Relaxed structures: In2Ga2P3Sb

In In2Ga2P3Sb, every Ga atom was replaced by B or Al. Each began in the structure of In2Ga2P3Sb, and the atoms and the lattice relaxed within its symmetry.

In2Ga2P3Sb (Cmm2), relaxed in PBE (CP2K):
{"group": "Cmm2", "cell": {"a": 8.329, "b": 8.393, "c": 5.962}, "sites": [["Ga", "4e", 0, 0.2619, 0.0108], ["In", "4d", 0.2378, 0.5, 0.4868], ["P", "2b", 0, 0.5, 0.7731], ["P", "4c", 0.25, 0.25, 0.2315], ["Sb", "2a", 0, 0, 0.7688]]}

In2B2P3Sb (Cmm2), unstable to distortion according to a learned potential, relaxed in PBE (CP2K):
{"group": "Cmm2", "cell": {"a": 6.514, "b": 7.634, "c": 6.491}, "sites": [["B", "4e", 0, 0.2747, 0.0228], ["In", "4d", 0.2251, 0.5, 0.4537], ["P", "2b", 0, 0.5, 0.8623], ["P", "4c", 0.25, 0.25, 0.1861], ["Sb", "2a", 0, 0, 0.8126]]}

In2Al2P3Sb (Cmm2), relaxed in PBE (CP2K):
{"group": "Cmm2", "cell": {"a": 8.302, "b": 8.393, "c": 5.929}, "sites": [["Al", "4e", 0, 0.2651, 0.0117], ["In", "4d", 0.2404, 0.5, 0.4865], ["P", "2b", 0, 0.5, 0.7728], ["P", "4c", 0.25, 0.25, 0.228], ["Sb", "2a", 0, 0, 0.7748]]}

In2Al2P3Sb (Cmm2), held on the lattice of In2Ga2P3Sb, relaxed in PBEsol (VASP):
{"group": "Cmm2", "cell": {"a": 8.175, "b": 8.25, "c": 5.858}, "sites": [["Al", "4e", 0, 0.266, 0.0122], ["In", "4d", 0.2407, 0.5, 0.4865], ["P", "2b", 0, 0.5, 0.7693], ["P", "4c", 0.25, 0.25, 0.2295], ["Sb", "2a", 0, 0, 0.7744]]}

In2Al2P3Sb (Cmm2), held on the lattice of In2Ga2P3Sb, relaxed in PBE (CP2K):
{"group": "Cmm2", "cell": {"a": 8.332, "b": 8.391, "c": 5.964}, "sites": [["Al", "4e", 0, 0.265, 0.0118], ["In", "4d", 0.2404, 0.5, 0.4869], ["P", "2b", 0, 0.5, 0.7726], ["P", "4c", 0.25, 0.25, 0.2279], ["Sb", "2a", 0, 0, 0.7741]]}
